Computed properties of Cd2Hg3Se2Te3 (Imm2)

The starting structure is that of HgTe (F-43m), with 2/5 of the Te replaced by Se and 2/5 of the Hg replaced by Cd in one ordered arrangement.

How was it computed?
Quantum ESPRESSO relaxed the cell in PBEsol, with GBRV 1.5 ultrasoft PBEsol pseudopotentials, cutoffs of 45 Ry for the orbitals and 360 Ry for the density, and Gaussian smearing of 0.02 eV. A copy was also relaxed with the machine-learned potential MACE-MPA-0.

Computing times, on virtual CPUs of a shared server
Method | k-points | One run
PBEsol (Quantum ESPRESSO) | 6×6×6 | 3.6 min on 8 CPUs
MACE-MPA-0 | n/a | under 1 s on 1 CPU
One run is the wall time to compute the 10-atom cell from scratch, at fixed geometry with those k-points, plus any analysis of its bands, orbitals and charges, which differs between methods.

Where are the atoms?
The crystal is orthorhombic (Imm2). Its primitive cell in extended XYZ format, in Å:
10
Lattice="0 -4.5124 0 -4.5114 0 0 2.2557 -2.2562 -15.7899" pbc="T T T"
Se -2.256 -4.512 -4.666
Se 0 -2.256 -14.24
Cd -2.256 -2.256 -3.243
Cd 0 -4.512 -12.821
Te 0 -2.256 -7.806
Te -2.256 -4.512 -11.156
Te 0 -2.256 -1.585
Hg -2.256 -2.256 -15.709
Hg 0 -4.512 -6.137
Hg -2.256 -2.256 -9.482

Cd has 2 Se at 2.67 and 2 Te at 2.80 Å.

What does the calculation predict?
Property | Method and value
Formation energy (eV/atom) | PBEsol gives −0.257, MACE-MPA-0 gives −0.332
Volume per atom (Å³) | PBEsol gives 32.14, MACE-MPA-0 gives 34.39
Bulk modulus (GPa) | MACE-MPA-0 gives 36
Highest TO phonon at Γ (cm⁻¹) | MACE-MPA-0 gives 164

It has no band gap in PBEsol. The force field Stillinger-Weber disagrees on the highest TO phonon at Γ, giving 230 cm⁻¹.

What is known of its stability?
At 0 K, PBEsol in the program VASP finds no imaginary vibration at the zone centre.